Hf4SnS9Se (P3m1)

This crystal was modelled from Hf4ZrS9Se (P3m1; itself made from HfS2 by substitution) by replacing Zr by Sn.

How was it computed?
Structure relaxed by HSE06+D3 in the program VASP. Relaxed separately: r2SCAN+D3(BJ) (VASP).

Computing times, on virtual CPUs of a shared Intel Xeon server
Method | k-points | One run
HSE06+D3 (VASP) | 4×4×1 | not given
r2SCAN+D3(BJ) (VASP) | 8×8×1 | not given
SCAN (VASP) | 8×8×1 | not given
TASK (GPAW) | 8×8×1 | 11 min on 2 CPUs
HSE03 (VASP) | 5×5×1 | not given
One run is the wall time to compute the 15-atom cell from scratch, at fixed geometry with those k-points, plus any analysis of its bands, orbitals and charges, which differs between methods. Semilocal runs correct the energies, forces and stresses of HSE06+D3 (VASP) for a coarse k-mesh, and a single run's time leaves them out.

The formation energy's elemental references include the S8 molecule. HSE06+D3 (VASP): In tests on layered crystals, this functional mostly had a layer's own lattice within 1%, but put the layers 2 to 3% too far apart. The HSE06+D3 k-mesh is coarse, which can put its gap about 0.05 eV off.

Where are the atoms?
data_Hf4SnS9Se
_symmetry_space_group_name_H-M 'P3m1'
_symmetry_Int_Tables_number 156
_cell_length_a 3.635
_cell_length_b 3.635
_cell_length_c 30.366
_cell_angle_alpha 90
_cell_angle_beta 90
_cell_angle_gamma 120
loop_
_atom_site_label
_atom_site_fract_x
_atom_site_fract_y
_atom_site_fract_z
S1 0.6667 0.3333 0.045
S2 0 0 0.3538
S3 0.6667 0.3333 0.2498
S4 0 0 0.5523
S5 0.6667 0.3333 0.4477
S6 0 0 0.7529
S7 0.6667 0.3333 0.6481
S8 0 0 0.9511
S9 0.6667 0.3333 0.8468
Se1 0 0 0.1503
Sn1 0.3333 0.6667 0.6002
Hf1 0.3333 0.6667 0.998
Hf2 0.3333 0.6667 0.2036
Hf3 0.3333 0.6667 0.4007
Hf4 0.3333 0.6667 0.7999

What does the calculation predict?
Property | Method and value
Band gap (eV) | HSE06+D3 gives 1.24, r2SCAN+D3(BJ) gives 0.82
Formation energy (eV/atom) | r2SCAN+D3(BJ) gives −1.598
Volume per atom (Å³) | HSE06+D3 gives 23.16, r2SCAN+D3(BJ) gives 22.62

In HSE06+D3 the gap is indirect; the valence edge is mainly Se p and S p. Rev-vdW-DF2 in the program VASP disagrees on the band gap, giving 0.37 eV.

What is known of its stability?
At 0 K, the machine-learned potential SevenNet-l3i5+D3(BJ) finds no imaginary vibration in a supercell of 60 atoms.